Computed properties of VPdIr2Pt2 (C2/m)

This crystal was derived from VPt5 (C2/m) by replacing 20% of the Pt by Pd in an ordered pattern, then making a 1 + 1 superlattice of Pt and Ir (001) planes (on the ordered crystal's own axes).

How was it computed?
r2SCAN: meta-GGA DFT (our DFT code), gave the structure
HSE06: hybrid DFT (our DFT code), relaxed for itself
HISS+SOC: hybrid DFT (our DFT code), at the r2SCAN geometry
MACE-MPA-0: machine-learned potential, relaxed for itself

Computing times, on virtual CPUs of a shared AMD EPYC server
Method | k-points | One run
r2SCAN (our DFT code) | 8×9×9 | 94 s on 1 CPU
r2SCAN (VASP) | 8×9×9 | not given
OFR2 (VASP) | 8×9×9 | not given
r2SCAN+SOC (our DFT code) | 8×9×9 | 1.8 min on 2 CPUs
HSE06 (our DFT code) | 8×9×9 | 59 s on 8 CPUs
HISS+SOC (our DFT code) | 8×9×9 | 5.6 min on 16 CPUs
MACE-MPA-0 | n/a | under 1 s on 1 CPU
One run is the wall time to compute the 6-atom cell from scratch, at fixed geometry with those k-points, plus any analysis of its bands, orbitals and charges, which differs between methods.

HSE06 tends to make a metal's bands too wide and its moments too large, so a GGA is often nearer to measurement. HISS+SOC tends to make a metal's bands too wide and its moments too large, so a GGA is often nearer to measurement. HISS is a doubly range-separated hybrid on PBE, with exact exchange only at middle range. The density of states is a broadened average over interpolated bands, and can be 20% or more from the value at the Fermi level itself.

Where are the atoms?
data_VPdIr2Pt2
_symmetry_space_group_name_H-M 'C2/m'
_symmetry_Int_Tables_number 12
_cell_length_a 4.717
_cell_length_b 8.229
_cell_length_c 4.721
_cell_angle_alpha 90
_cell_angle_beta 109.25
_cell_angle_gamma 90
loop_
_atom_site_label
_atom_site_fract_x
_atom_site_fract_y
_atom_site_fract_z
V1 0 0 0
Pd1 0 0.5 0.5
Ir1 0 0.334 0
Pt1 0 0.164 0.5

What is known of its stability?
At 0 K, MACE-MPA-0 finds no imaginary vibration in a supercell of 48 atoms.

What does the calculation predict?
Method | Formation energy (eV/atom) | Volume per atom (Å³) | Bulk modulus (GPa) | Density of states within 0.4 eV of E_F (states/eV per atom)
r2SCAN | −0.161 | 14.42 | n/a | 1.15
HSE06 | −0.163 | 14.23 | n/a | 0.88
HISS+SOC | n/a | n/a | n/a | 0.76
MACE-MPA-0 | −0.175 | 14.69 | 267 | n/a

It has no band gap in r2SCAN, and the states at the Fermi level are mainly Ir d and Pt d. It has none in HSE06 or HISS+SOC either.